Zr2AuIn3 (R-3m)

Zr2AuIn3 was derived from Zr2AuAl3 (R-3m) by replacing Al by In.

How was it computed?
Structure relaxed by r2SCAN in the program VASP. Relaxed separately: PBEsol (VASP), the machine-learned potential PET-OMat-S and MS2 (VASP).

Computing times, on virtual CPUs of a shared Intel Xeon server
Method | k-points | One run
r2SCAN (VASP) | 8×8×8 | 3.4 min on 4 CPUs
PBEsol (VASP) | 8×8×8 | 1.8 min on 1 CPU
MS2 (VASP) | 8×8×8 | 4.6 min on 2 CPUs
HSE12 (VASP) | 6×6×6 | 9.9 min on 16 CPUs
HSE06 (VASP) | 6×6×6 | 15 min on 16 CPUs
G0W0@PBE (VASP) | 6×6×6 | 45 min on 16 CPUs
PET-OMat-S | n/a | under 1 s on 1 CPU
One run is the wall time to compute the 6-atom cell from scratch, at fixed geometry with those k-points, plus any analysis of its bands, orbitals and charges, which differs between methods. HSE12 (VASP) takes its exact exchange from every second k-point along each axis. HSE06 (VASP) takes its exact exchange from every second k-point along each axis. G0W0@PBE (VASP) takes its exchange and screening from every second k-point along each axis.

A machine-learned potential finds that this structure, once disturbed, distorts and gains at least 8 meV per atom. Optical values are for the mean permittivity over polarisations, from direct transitions, broadened by 0.1 eV or more, and lack excitons, local fields and phonons. They have a k-mesh of their own (14×14×14), which can leave them a few per cent off. Free electrons have Gaussian fillings of 0.2 eV here, and an assumed damping of 0.1 eV. In tests on known metals, the reflectance of orange or red light was typically 5 points off, but up to 30 in coloured ones such as copper and gold. In tests on known crystals, the index and extinction at 193 nm were typically 0.1 off, and at times 0.6. The density of states is a broadened average over interpolated bands, and can be 20% or more from the value at the Fermi level itself.

Where are the atoms?
Trigonal, R-3m (No. 166, hexagonal axes), with a = 5.724 Å, c = 13.447 Å
In 9d (0, 1/2, 1/2)
Zr 6c (0, 0, 0.3765)
Au 3a (0, 0, 0)

What is known of its stability?
At 0 K, PET-OMat-S finds it unstable, with imaginary vibration at the zone centre (down to 37i cm⁻¹).

What does the calculation predict?
Property | r2SCAN | PBEsol | PET-OMat-S | MS2
Formation energy (eV/atom) | −0.318 | −0.281 | −0.236 | −0.344
Volume per atom (Å³) | 21.20 | 20.65 | 21.52 | 20.73
Reflectance at 589 nm (%) | 46.5 | 48.6 | n/a | 47.5
Refractive index at 589 nm | 3.37 | 3.48 | n/a | 3.41
Extinction coefficient at 193 nm | 2.33 | 2.38 | n/a | 2.39
Bulk modulus (GPa) | n/a | n/a | 100 | n/a
Density of states at E_F (states/eV per atom) | 0.57 | 0.59 | n/a | 0.58

It has no band gap in r2SCAN, and the states at the Fermi level are mainly Zr d. It has none in HSE12 or HSE06 either. The hybrid HSE12 in the program VASP disagrees on the density of states at E_F, giving 0.34 states/eV per atom.